Relaxed structures: CoZnOTe

Superlattices of CoZnOTe and CoZnOSe were built with (0001) interfaces. Each has n planes of Te and then n of Se, and n was varied. Indices refer to the conventional cell of the ordered crystal (P3m1). Each stands free: its atoms and lattice relaxed, so the two kinds of layer share one in-plane lattice. The two pure crystals are given unstrained, in the same structure.

Co2Zn2O2TeSe (P3m1), 2 + 2 superlattice, spin-polarized, relaxed in PBEsol (VASP):
{"group": "P3m1", "cell": {"a": 3.498, "c": 24.807}, "sites": [["Co", "1a", 0, 0, 0.1235], ["Co", "1a", 0, 0, 0.3634], ["Co", "1a", 0, 0, 0.6015], ["Co", "1a", 0, 0, 0.8609], ["O", "1c", "2/3", "1/3", 0.107], ["O", "1c", "2/3", "1/3", 0.3465], ["O", "1c", "2/3", "1/3", 0.5864], ["O", "1c", "2/3", "1/3", 0.847], ["Se", "1a", 0, 0, 0.2189], ["Se", "1a", 0, 0, 0.4586], ["Te", "1a", 0, 0, 0.7038], ["Te", "1a", 0, 0, 0.9641], ["Zn", "1c", "2/3", "1/3", 0.0308], ["Zn", "1c", "2/3", "1/3", 0.269], ["Zn", "1c", "2/3", "1/3", 0.5086], ["Zn", "1c", "2/3", "1/3", 0.7706]]}
